Relaxed structures: Zr2TaGe2

Films of Zr2TaGe2 with (100) faces were cut to different thicknesses. Each has the bulk's composition, and bare surfaces. Indices refer to the conventional cell of the ordered crystal (P4/mbm). The in-plane lattice was held at the bulk's, and all atoms relaxed.

Zr2TaGe2 (P4/mbm), relaxed in r2SCAN+SOC (our DFT code):
{"group": "P4/mbm", "cell": {"a": 6.967, "c": 3.783}, "sites": [["Ge", "4h", 0.1304, 0.3696, 0.5], ["Ta", "2b", 0, 0, 0.5], ["Zr", "4g", 0.173, 0.673, 0]]}

The (100) surface of Zr2TaGe2 (P4/mbm), 3.5 Å film, relaxed in r2SCAN (our DFT code):
5
Lattice="6.9688 0 0 0 3.7811 0 0 0 15.3963" pbc="T T F"
Ge 2.721 1.891 6.632
Zr 4.885 0 6.806
Ta 0 1.891 7.698
Zr 2.084 0 8.59
Ge 4.247 1.891 8.765

The (100) surface of Zr2TaGe2 (P4/mbm), 3.5 Å film, relaxed in PBEsol (GPAW):
5
Lattice="6.9321 0 0 0 3.7296 0 0 0 15.3963" pbc="T T F"
Ge 2.688 1.865 6.633
Zr 4.87 0 6.807
Ta 0 1.865 7.698
Zr 2.063 0 8.59
Ge 4.244 1.865 8.763

The (100) surface of Zr2TaGe2 (P4/mbm), 3.5 Å film, relaxed in r2SCAN+SOC (our DFT code):
5
Lattice="6.9673 0 0 0 3.7825 0 0 0 15.3963" pbc="T T F"
Ge 2.709 1.891 6.641
Zr 4.874 0 6.791
Ta 0 1.891 7.698
Zr 2.093 0 8.606
Ge 4.258 1.891 8.755

The (100) surface of Zr2TaGe2 (P4/mbm), 6.9 Å film, relaxed in r2SCAN (our DFT code):
10
Lattice="6.9688 0 0 0 3.7811 0 0 0 18.8602" pbc="T T F"
Zr 4.791 0 6.616
Ge 2.554 1.891 6.663
Ta 0.009 1.891 7.694
Ge 4.347 1.891 8.587
Zr 2.237 0 8.872
Zr 5.721 0 9.989
Ge 0.863 1.891 10.273
Ta 3.493 1.891 11.166
Zr 1.306 0 12.244
Ge 6.038 1.891 12.197

The (100) surface of Zr2TaGe2 (P4/mbm), 6.9 Å film, relaxed in PBEsol (GPAW):
10
Lattice="6.9321 0 0 0 3.7296 0 0 0 18.8602" pbc="T T F"
Zr 4.791 0 6.632
Ge 2.538 1.865 6.658
Ta 6.928 1.865 7.721
Ge 4.317 1.865 8.582
Zr 2.222 0 8.872
Zr 5.688 0 9.988
Ge 0.851 1.865 10.279
Ta 3.461 1.865 11.139
Zr 1.325 0 12.228
Ge 6.005 1.865 12.202

The (100) surface of Zr2TaGe2 (P4/mbm), 6.9 Å film, relaxed in r2SCAN+SOC (our DFT code):
10
Lattice="6.9673 0 0 0 3.7825 0 0 0 18.8602" pbc="T T F"
Zr 4.788 0 6.617
Ge 2.554 1.891 6.665
Ta 0.008 1.891 7.696
Ge 4.347 1.891 8.587
Zr 2.239 0 8.872
Zr 5.722 0 9.988
Ge 0.863 1.891 10.273
Ta 3.491 1.891 11.164
Zr 1.304 0 12.243
Ge 6.037 1.891 12.195

The (100) surface of Zr2TaGe2 (P4/mbm), 10.4 Å film, relaxed in r2SCAN (our DFT code):
15
Lattice="6.9688 0 0 0 3.7811 0 0 0 22.3242" pbc="T T F"
Zr 4.85 0 6.604
Ge 2.592 1.891 6.639
Ta 0.042 1.891 7.682
Ge 4.379 1.891 8.556
Zr 2.267 0 8.852
Zr 5.748 0 9.955
Ge 0.911 1.891 10.243
Ta 3.484 1.891 11.162
Ge 6.058 1.891 12.081
Zr 1.22 0 12.369
Zr 4.702 0 13.473
Ge 2.59 1.891 13.768
Ta 6.927 1.891 14.643
Zr 2.119 0 15.72
Ge 4.376 1.891 15.685

The (100) surface of Zr2TaGe2 (P4/mbm), 10.4 Å film, relaxed in PBEsol (GPAW):
15
Lattice="6.9321 0 0 0 3.7296 0 0 0 22.3242" pbc="T T F"
Zr 4.85 0 6.632
Ge 2.586 1.865 6.641
Ta 0.038 1.865 7.71
Ge 4.351 1.865 8.568
Zr 2.255 0 8.856
Zr 5.719 0 9.96
Ge 0.909 1.865 10.25
Ta 3.466 1.865 11.162
Ge 6.023 1.865 12.074
Zr 1.213 0 12.364
Zr 4.677 0 13.468
Ge 2.581 1.865 13.756
Ta 6.894 1.865 14.614
Zr 2.082 0 15.693
Ge 4.346 1.865 15.684

The (100) surface of Zr2TaGe2 (P4/mbm), 10.4 Å film, relaxed in r2SCAN+SOC (our DFT code):
15
Lattice="6.9673 0 0 0 3.7825 0 0 0 22.3242" pbc="T T F"
Zr 4.845 0 6.607
Ge 2.595 1.891 6.643
Ta 0.042 1.891 7.683
Ge 4.379 1.891 8.559
Zr 2.269 0 8.852
Zr 5.749 0 9.955
Ge 0.911 1.891 10.243
Ta 3.484 1.891 11.162
Ge 6.056 1.891 12.081
Zr 1.218 0 12.369
Zr 4.698 0 13.472
Ge 2.589 1.891 13.765
Ta 6.926 1.891 14.641
Zr 2.123 0 15.718
Ge 4.373 1.891 15.681
